Crystal record: AgBa2Fe2N3 (Cc)

This crystal was modelled from LiBa2Fe2N3 (C2/c) by replacing Li by Ag.

Structure relaxed by HSE06 in the program VASP. Relaxed separately: r2SCAN (VASP).

Computing times, on virtual CPUs of a shared Intel Xeon server
Method | k-points | One run
HSE06 (VASP) | 2×2×2 | not given
r2SCAN (VASP) | 5×5×5 | not given
SCAN+rVV10 (VASP) | 5×5×5 | not given
PBEsol+DMFT (w2dynamics) | 6×6×6 | 10 min on 16 CPUs
One run is the wall time to compute the 16-atom cell from scratch, at fixed geometry with those k-points, plus any analysis of its bands, orbitals and charges, which differs between methods. Semilocal runs correct the energies, forces and stresses of HSE06 (VASP) for a coarse k-mesh, and a single run's time leaves them out. DMFT's k-points and times are for primitive cells, which can have fewer atoms, and one run covers its bands and all the iterations of its loop.

To within 0.02 Å, the relaxed crystal has the higher symmetry C2/c. In a test of crystals so near a higher symmetry, about one in twenty had stopped over 1 meV per atom short of its minimum. The HSE06 k-mesh is coarse, which can put its gap about 0.1 eV off. Bulk AgBa2Fe2N3 was computed with one antiparallel order, which can lower its symmetry. At its relaxed geometry under PBEsol, the parallel order ends about 140 meV per magnetic atom higher, and no other order was tried. That test may not hold for HSE06, which finds much larger moments.

{"space_group": "Cc (No. 9)", "abc_angstrom": [7.102, 11.83, 6.982], "angles": [90, 91.71, 90], "sites": [["Ag", "4a", 0.5, 0.3259, 0.2501], ["N", "4a", 0, 0.4046, 0.25], ["N", "4a", 0.1425, 0.1413, 0.0207], ["N", "4a", 0.3576, 0.6413, 0.4792], ["Fe", "4a", 0.1325, 0.2978, 0.1042], ["Fe", "4a", 0.3676, 0.2022, 0.8957], ["Ba", "4a", 0.2494, 0.0691, 0.3941], ["Ba", "4a", 0.2505, 0.5691, 0.1059]]}

At 0 K, the machine-learned potential MACE-MPA-0 finds no imaginary vibration at the zone centre.

Band gap (eV): HSE06 gives 1.57, r2SCAN gives 0.59
Formation energy (eV/atom): HSE06 gives −0.473, r2SCAN gives −0.541
Volume per atom (Å³): HSE06 gives 18.32, r2SCAN gives 17.93

In HSE06 the gap is indirect; the valence edge is mainly Fe d and N p. Local-orbital LDA in the program SIESTA disagrees on the band gap, giving 0.00 eV. PBEsol in the program VASP disagrees on the band gap, giving 0.00 eV. r2SCAN-L in the program VASP has no result, as it failed a test of convergence. Dynamical mean-field theory (PBEsol+DMFT in w2dynamics; U = 7.2 eV and J = 0.82 eV on Fe d; a static U of 6 eV on N p) describes the paramagnet at 600 K. Such results depend on U and J, and some true Mott insulators stay metals. The paramagnet is a bad metal, in which d electrons of Fe scatter too strongly to form quasiparticles, so it has no mass enhancement. It has unscreened d moments of up to 3.2 μB.